Orthorhombic K3CuCrO4 from first principles

The starting structure is that of K3Cu2O4 (Cmcm), with the Cu on one of its sites replaced by Cr.

VASP relaxed the atoms and the lattice in PBE+U, with PBE PAW potentials (O, K_sv, Cr_pv, Cu), a 520 eV cutoff, Gaussian smearing of 0.05 eV, U = 3.7 eV on Cr d and 5×5×2 k-points along the computed cell's own vectors. r2SCAN was run once at that geometry, with no U, from the same starting spins. Its potential for Cr has the 3p shell in the core. The spins are collinear and spin–orbit coupling is left out, so no moment has an orbital part. An atom's moment is the part within a sphere round it, so the atoms' moments needn't add up to the cell's. In a test, such moments on V to Ni lay typically 0.2 to 0.4 μB from measured ordered moments. In a test, a search of spin orders like the one below ended with antiparallel spins for three in four known antiferromagnets, and with parallel ones for seven in eight ferromagnets.

Computing times, on virtual CPUs of a shared server
Method | k-points | Work | Runs | Total CPU time
PBE+U (VASP) | 5×5×2 | 1 cell of 18 atoms, relaxed | 7 | 3.2 h
r2SCAN (VASP) | 5×5×2 | 1 cell of 18 atoms, fixed geometry | 1 | 74 min
A total includes any relaxation, mostly from another method's geometry, and further runs for band edges, spin states, other properties or references, whose cells and meshes can differ.

The PBE+U formation energy is against the pure elements, each relaxed by the same method but with no U on Cr. It includes the fitted corrections of Wang et al. (2021) that the Materials Project uses: −0.687 eV for each O and −1.999 eV for each Cr. In a test on known compounds, such values lay typically 0.05 eV per atom from measured enthalpies, and over 0.18 in one case of ten. It doesn't show whether the crystal is stable against other compounds.

Net spin moment of the 18-atom cell: PBE+U gives 8.00 μB, r2SCAN gives 8.00 μB
Formation energy: PBE+U gives −1.567 eV/atom
Volume: PBE+U gives 18.05 Å³ per atom

In PBE+U the state given has parallel spins, and a gap at the computed k-points. Its spins started with sizes of 4 μB on Cr and 1 μB on Cu. The crystal was first relaxed from a start with parallel spins, and one other pattern of signs was then tried at that geometry. The first state is the one given. The other had antiparallel spins that cancel, and lay within 1 meV per atom of Cr of it, above or below. So small a difference leaves the true order open. The relaxation kept the symmetry of the atoms and their starting spins. Any distortions of under 0.02 Å were then averaged out.

The crystal is orthorhombic (Cmcm). Its 18-atom cell in POSCAR format:
K3CuCrO4
1.0
3.1121 -4.663 0
3.1121 4.663 0
0 0 11.194
O K Cr Cu
8 6 2 2
Direct
0.2703 0.1426 0.1108
0.1426 0.2703 0.8892
0.2703 0.1426 0.3892
0.1426 0.2703 0.6108
0.7297 0.8574 0.8892
0.8574 0.7297 0.1108
0.7297 0.8574 0.6108
0.8574 0.7297 0.3892
0.6523 0.3477 0.9372
0.3477 0.6523 0.0628
0.6523 0.3477 0.5628
0.3477 0.6523 0.4372
0.3214 0.6786 0.75
0.6786 0.3214 0.25
0.9422 0.0578 0.75
0.0578 0.9422 0.25
0 0 0
0 0 0.5

Spin moments in μB, in the same order of atoms:
PBE+U: −0.01 −0.01 −0.01 −0.01 −0.01 −0.01 −0.01 −0.01 0.00 0.00 0.00 0.00 0.01 0.01 3.57 3.57 0.05 0.05
r2SCAN: 0.01 0.01 0.01 0.01 0.01 0.01 0.01 0.01 0.00 0.00 0.00 0.00 0.01 0.01 3.44 3.44 0.14 0.14